Relaxed structures: Zn2SSe

Biaxial strain was applied to Zn2SSe in the (0001) plane. Positive strain is tensile. The atoms and the rest of the lattice relaxed, so that the only stress is the imposed one.

Zn2SSe (P3m1), relaxed in PBE (our DFT code):
{"group": "P3m1", "cell": {"a": 3.946, "c": 6.48}, "sites": [["S", "1b", "1/3", "2/3", 0.376], ["Se", "1c", "2/3", "1/3", 0.873], ["Zn", "1b", "1/3", "2/3", 0.0119], ["Zn", "1c", "2/3", "1/3", 0.4892]]}

Zn2SSe (P3m1), relaxed in PBE+U (VASP):
{"group": "P3m1", "cell": {"a": 3.923, "c": 6.439}, "sites": [["S", "1b", "1/3", "2/3", 0.3761], ["Se", "1c", "2/3", "1/3", 0.873], ["Zn", "1b", "1/3", "2/3", 0.0121], ["Zn", "1c", "2/3", "1/3", 0.4888]]}

Zn2SSe (P3m1), relaxed in PBE+D3(BJ) (SIESTA):
{"group": "P3m1", "cell": {"a": 3.922, "c": 6.459}, "sites": [["S", "1b", "1/3", "2/3", 0.3765], ["Se", "1c", "2/3", "1/3", 0.8718], ["Zn", "1b", "1/3", "2/3", 0.0131], ["Zn", "1c", "2/3", "1/3", 0.4886]]}

Zn2SSe (P3m1), -0.5% biaxial strain in the (0001) plane, relaxed in PBE (our DFT code):
{"group": "P3m1", "cell": {"a": 3.926, "c": 6.498}, "sites": [["S", "1b", "1/3", "2/3", 0.3754], ["Se", "1c", "2/3", "1/3", 0.8722], ["Zn", "1b", "1/3", "2/3", 0.0126], ["Zn", "1c", "2/3", "1/3", 0.4898]]}

Zn2SSe (P3m1), -0.5% biaxial strain in the (0001) plane, relaxed in PBE+U (VASP):
{"group": "P3m1", "cell": {"a": 3.904, "c": 6.457}, "sites": [["S", "1b", "1/3", "2/3", 0.3755], ["Se", "1c", "2/3", "1/3", 0.8723], ["Zn", "1b", "1/3", "2/3", 0.0128], ["Zn", "1c", "2/3", "1/3", 0.4894]]}

Zn2SSe (P3m1), -0.5% biaxial strain in the (0001) plane, relaxed in PBE+D3(BJ) (SIESTA):
{"group": "P3m1", "cell": {"a": 3.902, "c": 6.481}, "sites": [["S", "1b", "1/3", "2/3", 0.3757], ["Se", "1c", "2/3", "1/3", 0.8709], ["Zn", "1b", "1/3", "2/3", 0.0141], ["Zn", "1c", "2/3", "1/3", 0.4894]]}

Zn2SSe (P3m1), +0.5% biaxial strain in the (0001) plane, relaxed in PBE (our DFT code):
{"group": "P3m1", "cell": {"a": 3.965, "c": 6.462}, "sites": [["S", "1b", "1/3", "2/3", 0.3765], ["Se", "1c", "2/3", "1/3", 0.8737], ["Zn", "1b", "1/3", "2/3", 0.0112], ["Zn", "1c", "2/3", "1/3", 0.4886]]}

Zn2SSe (P3m1), +0.5% biaxial strain in the (0001) plane, relaxed in PBE+U (VASP):
{"group": "P3m1", "cell": {"a": 3.943, "c": 6.421}, "sites": [["S", "1b", "1/3", "2/3", 0.3766], ["Se", "1c", "2/3", "1/3", 0.8737], ["Zn", "1b", "1/3", "2/3", 0.0114], ["Zn", "1c", "2/3", "1/3", 0.4883]]}

Zn2SSe (P3m1), +0.5% biaxial strain in the (0001) plane, relaxed in PBE+D3(BJ) (SIESTA):
{"group": "P3m1", "cell": {"a": 3.942, "c": 6.439}, "sites": [["S", "1b", "1/3", "2/3", 0.3772], ["Se", "1c", "2/3", "1/3", 0.8727], ["Zn", "1b", "1/3", "2/3", 0.0122], ["Zn", "1c", "2/3", "1/3", 0.4879]]}

Zn2SSe (P3m1), +1% biaxial strain in the (0001) plane, relaxed in PBE (our DFT code):
{"group": "P3m1", "cell": {"a": 3.985, "c": 6.444}, "sites": [["S", "1b", "1/3", "2/3", 0.3771], ["Se", "1c", "2/3", "1/3", 0.8744], ["Zn", "1b", "1/3", "2/3", 0.0105], ["Zn", "1c", "2/3", "1/3", 0.488]]}

Zn2SSe (P3m1), +1% biaxial strain in the (0001) plane, relaxed in PBE+U (VASP):
{"group": "P3m1", "cell": {"a": 3.962, "c": 6.403}, "sites": [["S", "1b", "1/3", "2/3", 0.3771], ["Se", "1c", "2/3", "1/3", 0.8744], ["Zn", "1b", "1/3", "2/3", 0.0107], ["Zn", "1c", "2/3", "1/3", 0.4877]]}

Zn2SSe (P3m1), +1% biaxial strain in the (0001) plane, relaxed in PBE+D3(BJ) (SIESTA):
{"group": "P3m1", "cell": {"a": 3.961, "c": 6.417}, "sites": [["S", "1b", "1/3", "2/3", 0.378], ["Se", "1c", "2/3", "1/3", 0.8736], ["Zn", "1b", "1/3", "2/3", 0.0112], ["Zn", "1c", "2/3", "1/3", 0.4872]]}

Zn2SSe (P3m1), +1% biaxial strain in the (0001) plane, other dimensions held, relaxed in PBE (our DFT code):
{"group": "P3m1", "cell": {"a": 3.985, "c": 6.48}, "sites": [["S", "1b", "1/3", "2/3", 0.3765], ["Se", "1c", "2/3", "1/3", 0.874], ["Zn", "1b", "1/3", "2/3", 0.0109], ["Zn", "1c", "2/3", "1/3", 0.4885]]}

Zn2SSe (P3m1), +1% biaxial strain in the (0001) plane, other dimensions held, relaxed in PBE+U (VASP):
{"group": "P3m1", "cell": {"a": 3.962, "c": 6.439}, "sites": [["S", "1b", "1/3", "2/3", 0.3766], ["Se", "1c", "2/3", "1/3", 0.8741], ["Zn", "1b", "1/3", "2/3", 0.0111], ["Zn", "1c", "2/3", "1/3", 0.4882]]}

Zn2SSe (P3m1), +1% biaxial strain in the (0001) plane, other dimensions held, relaxed in PBE+D3(BJ) (SIESTA):
{"group": "P3m1", "cell": {"a": 3.961, "c": 6.459}, "sites": [["S", "1b", "1/3", "2/3", 0.3774], ["Se", "1c", "2/3", "1/3", 0.8732], ["Zn", "1b", "1/3", "2/3", 0.012], ["Zn", "1c", "2/3", "1/3", 0.4875]]}
